Relaxed structures: Mn2CuAuIn8

A uniaxial stress strained Mn2CuAuIn8 along [110]. Positive strain is tensile. The atoms and the rest of the lattice relaxed, so that the only stress is the imposed one.

Mn2CuAuIn8 (P422), spin-polarized, relaxed in PBE (VASP):
{"group": "P422", "cell": {"a": 6.773, "c": 5.592}, "sites": [["Au", "1a", 0, 0, 0], ["Cu", "1d", 0.5, 0.5, 0.5], ["In", "8p", 0.1705, 0.3401, 0.2538], ["Mn", "1b", 0, 0, 0.5], ["Mn", "1c", 0.5, 0.5, 0]]}

Mn2CuAuIn8 (P422), -2% uniaxial strain along [110], spin-polarized, relaxed in PBE (VASP):
{"group": "C222", "cell": {"a": 9.387, "b": 9.61, "c": 5.646}, "sites": [["Au", "2a", 0, 0, 0], ["Cu", "2c", 0, 0.5, 0.5], ["In", "8l", 0.0832, 0.2553, 0.7466], ["In", "8l", 0.2448, 0.4156, 0.2546], ["Mn", "2b", 0, 0.5, 0], ["Mn", "2d", 0, 0, 0.5]]}

Mn2CuAuIn8 (P422), -1% uniaxial strain along [110], spin-polarized, relaxed in PBE (VASP):
{"group": "C222", "cell": {"a": 9.483, "b": 9.596, "c": 5.616}, "sites": [["Au", "2a", 0, 0, 0], ["Cu", "2c", 0, 0.5, 0.5], ["In", "8l", 0.0842, 0.2554, 0.7465], ["In", "8l", 0.2447, 0.4153, 0.2541], ["Mn", "2b", 0, 0.5, 0], ["Mn", "2d", 0, 0, 0.5]]}

Mn2CuAuIn8 (P422), +1% uniaxial strain along [110], spin-polarized, relaxed in PBE (VASP):
{"group": "C222", "cell": {"a": 9.561, "b": 9.674, "c": 5.57}, "sites": [["Au", "2a", 0, 0, 0], ["Cu", "2c", 0, 0.5, 0.5], ["In", "8l", 0.0849, 0.2554, 0.7465], ["In", "8l", 0.2447, 0.4147, 0.2541], ["Mn", "2b", 0, 0.5, 0], ["Mn", "2d", 0, 0, 0.5]]}

Mn2CuAuIn8 (P422), +2% uniaxial strain along [110], spin-polarized, relaxed in PBE (VASP):
{"group": "C222", "cell": {"a": 9.546, "b": 9.77, "c": 5.548}, "sites": [["Au", "2a", 0, 0, 0], ["Cu", "2c", 0, 0.5, 0.5], ["In", "8l", 0.085, 0.2554, 0.7468], ["In", "8l", 0.2447, 0.4142, 0.2543], ["Mn", "2b", 0, 0.5, 0], ["Mn", "2d", 0, 0, 0.5]]}

Mn2CuAuIn8 (P422), +2% uniaxial strain along [110], other dimensions held, spin-polarized, relaxed in PBE (VASP):
{"group": "C222", "cell": {"a": 9.579, "b": 9.77, "c": 5.592}, "sites": [["Au", "2a", 0, 0, 0], ["Cu", "2c", 0, 0.5, 0.5], ["In", "8l", 0.0845, 0.2554, 0.7468], ["In", "8l", 0.2448, 0.4148, 0.2541], ["Mn", "2b", 0, 0.5, 0], ["Mn", "2d", 0, 0, 0.5]]}
